Relaxed structures: PdCuAl2

In PdCuAl2, one Pd atom in 8 was replaced by Co, Ni or Au. All runs used one cell of 32 atoms, in which the atoms and the lattice relaxed.

PdCuAl2 (Fm-3m), relaxed in r2SCAN:
{"group": "Fm-3m", "cell": {"a": 6.015}, "sites": [["Al", "8c", 0.25, 0.25, 0.25], ["Cu", "4b", 0, 0, 0.5], ["Pd", "4a", 0, 0, 0]]}

PdCuAl2 (Fm-3m), relaxed in PBEsol:
{"group": "Fm-3m", "cell": {"a": 6.003}, "sites": [["Al", "8c", 0.25, 0.25, 0.25], ["Cu", "4b", 0, 0, 0.5], ["Pd", "4a", 0, 0, 0]]}

PdCuAl2 (Fm-3m), relaxed in r2SCAN+rVV10:
{"group": "Fm-3m", "cell": {"a": 6.0}, "sites": [["Al", "8c", 0.25, 0.25, 0.25], ["Cu", "4b", 0, 0, 0.5], ["Pd", "4a", 0, 0, 0]]}

PdCuAl2 (Fm-3m), relaxed in HSE06:
{"group": "Fm-3m", "cell": {"a": 6.035}, "sites": [["Al", "8c", 0.25, 0.25, 0.25], ["Cu", "4b", 0, 0, 0.5], ["Pd", "4a", 0, 0, 0]]}

PdCuAl2 (Fm-3m), relaxed in HSE12:
{"group": "Fm-3m", "cell": {"a": 6.029}, "sites": [["Al", "8c", 0.25, 0.25, 0.25], ["Cu", "4b", 0, 0, 0.5], ["Pd", "4a", 0, 0, 0]]}

Co substituting for Pd in PdCuAl2 (Fm-3m), 1 in 8, relaxed in r2SCAN:
{"group": "Fm-3m", "cell": {"a": 11.972}, "sites": [["Al", "32f", 0.121, 0.121, 0.121], ["Al", "32f", 0.1253, 0.1253, 0.3747], ["Co", "4a", 0, 0, 0], ["Cu", "8c", 0.25, 0.25, 0.25], ["Cu", "24e", 0, 0, 0.2493], ["Pd", "4b", 0, 0, 0.5], ["Pd", "24d", 0, 0.25, 0.25]]}

Co substituting for Pd in PdCuAl2 (Fm-3m), 1 in 8, relaxed in PBEsol:
{"group": "Fm-3m", "cell": {"a": 11.95}, "sites": [["Al", "32f", 0.121, 0.121, 0.121], ["Al", "32f", 0.1254, 0.1254, 0.3746], ["Co", "4a", 0, 0, 0], ["Cu", "8c", 0.25, 0.25, 0.25], ["Cu", "24e", 0, 0, 0.2496], ["Pd", "4b", 0, 0, 0.5], ["Pd", "24d", 0, 0.25, 0.25]]}

Co substituting for Pd in PdCuAl2 (Fm-3m), 1 in 8, relaxed in r2SCAN+rVV10:
{"group": "Fm-3m", "cell": {"a": 11.943}, "sites": [["Al", "32f", 0.121, 0.121, 0.121], ["Al", "32f", 0.1253, 0.1253, 0.3747], ["Co", "4a", 0, 0, 0], ["Cu", "8c", 0.25, 0.25, 0.25], ["Cu", "24e", 0, 0, 0.2493], ["Pd", "4b", 0, 0, 0.5], ["Pd", "24d", 0, 0.25, 0.25]]}

Co substituting for Pd in PdCuAl2 (Fm-3m), 1 in 8, relaxed in HSE06:
{"group": "Fm-3m", "cell": {"a": 12.011}, "sites": [["Al", "32f", 0.1204, 0.1204, 0.1204], ["Al", "32f", 0.1254, 0.1254, 0.3746], ["Co", "4a", 0, 0, 0], ["Cu", "8c", 0.25, 0.25, 0.25], ["Cu", "24e", 0, 0, 0.25], ["Pd", "4b", 0, 0, 0.5], ["Pd", "24d", 0, 0.25, 0.25]]}

Ni substituting for Pd in PdCuAl2 (Fm-3m), 1 in 8, relaxed in r2SCAN:
{"group": "Fm-3m", "cell": {"a": 11.981}, "sites": [["Al", "32f", 0.1219, 0.1219, 0.1219], ["Al", "32f", 0.1252, 0.1252, 0.3748], ["Cu", "8c", 0.25, 0.25, 0.25], ["Cu", "24e", 0, 0, 0.2496], ["Ni", "4a", 0, 0, 0], ["Pd", "4b", 0, 0, 0.5], ["Pd", "24d", 0, 0.25, 0.25]]}

Ni substituting for Pd in PdCuAl2 (Fm-3m), 1 in 8, relaxed in PBEsol:
{"group": "Fm-3m", "cell": {"a": 11.959}, "sites": [["Al", "32f", 0.122, 0.122, 0.122], ["Al", "32f", 0.1253, 0.1253, 0.3748], ["Cu", "8c", 0.25, 0.25, 0.25], ["Cu", "24e", 0, 0, 0.2497], ["Ni", "4a", 0, 0, 0], ["Pd", "4b", 0, 0, 0.5], ["Pd", "24d", 0, 0.25, 0.25]]}

Ni substituting for Pd in PdCuAl2 (Fm-3m), 1 in 8, relaxed in r2SCAN+rVV10:
{"group": "Fm-3m", "cell": {"a": 11.951}, "sites": [["Al", "32f", 0.1219, 0.1219, 0.1219], ["Al", "32f", 0.1252, 0.1252, 0.3748], ["Cu", "8c", 0.25, 0.25, 0.25], ["Cu", "24e", 0, 0, 0.2497], ["Ni", "4a", 0, 0, 0], ["Pd", "4b", 0, 0, 0.5], ["Pd", "24d", 0, 0.25, 0.25]]}

Ni substituting for Pd in PdCuAl2 (Fm-3m), 1 in 8, relaxed in HSE06:
{"group": "Fm-3m", "cell": {"a": 12.021}, "sites": [["Al", "32f", 0.1218, 0.1218, 0.1218], ["Al", "32f", 0.1252, 0.1252, 0.3748], ["Cu", "8c", 0.25, 0.25, 0.25], ["Cu", "24e", 0, 0, 0.2499], ["Ni", "4a", 0, 0, 0], ["Pd", "4b", 0, 0, 0.5], ["Pd", "24d", 0, 0.25, 0.25]]}

Au substituting for Pd in PdCuAl2 (Fm-3m), 1 in 8, relaxed in r2SCAN:
{"group": "Fm-3m", "cell": {"a": 12.061}, "sites": [["Al", "32f", 0.1248, 0.1248, 0.3752], ["Al", "32f", 0.1269, 0.1269, 0.1269], ["Au", "4a", 0, 0, 0], ["Cu", "8c", 0.25, 0.25, 0.25], ["Cu", "24e", 0, 0, 0.2518], ["Pd", "4b", 0, 0, 0.5], ["Pd", "24d", 0, 0.25, 0.25]]}

Au substituting for Pd in PdCuAl2 (Fm-3m), 1 in 8, relaxed in PBEsol:
{"group": "Fm-3m", "cell": {"a": 12.038}, "sites": [["Al", "32f", 0.1248, 0.1248, 0.3752], ["Al", "32f", 0.127, 0.127, 0.127], ["Au", "4a", 0, 0, 0], ["Cu", "8c", 0.25, 0.25, 0.25], ["Cu", "24e", 0, 0, 0.2517], ["Pd", "4b", 0, 0, 0.5], ["Pd", "24d", 0, 0.25, 0.25]]}

Au substituting for Pd in PdCuAl2 (Fm-3m), 1 in 8, relaxed in r2SCAN+rVV10:
{"group": "Fm-3m", "cell": {"a": 12.031}, "sites": [["Al", "32f", 0.1248, 0.1248, 0.3752], ["Al", "32f", 0.1269, 0.1269, 0.1269], ["Au", "4a", 0, 0, 0], ["Cu", "8c", 0.25, 0.25, 0.25], ["Cu", "24e", 0, 0, 0.2517], ["Pd", "4b", 0, 0, 0.5], ["Pd", "24d", 0, 0.25, 0.25]]}

Au substituting for Pd in PdCuAl2 (Fm-3m), 1 in 8, relaxed in HSE06:
{"group": "Fm-3m", "cell": {"a": 12.102}, "sites": [["Al", "32f", 0.1247, 0.1247, 0.3753], ["Al", "32f", 0.1271, 0.1271, 0.1271], ["Au", "4a", 0, 0, 0], ["Cu", "8c", 0.25, 0.25, 0.25], ["Cu", "24e", 0, 0, 0.2514], ["Pd", "4b", 0, 0, 0.5], ["Pd", "24d", 0, 0.25, 0.25]]}

Au substituting for Pd in PdCuAl2 (Fm-3m), 1 in 8, relaxed in HSE12:
{"group": "Fm-3m", "cell": {"a": 12.09}, "sites": [["Al", "32f", 0.1247, 0.1247, 0.3753], ["Al", "32f", 0.1271, 0.1271, 0.1271], ["Au", "4a", 0, 0, 0], ["Cu", "8c", 0.25, 0.25, 0.25], ["Cu", "24e", 0, 0, 0.2513], ["Pd", "4b", 0, 0, 0.5], ["Pd", "24d", 0, 0.25, 0.25]]}
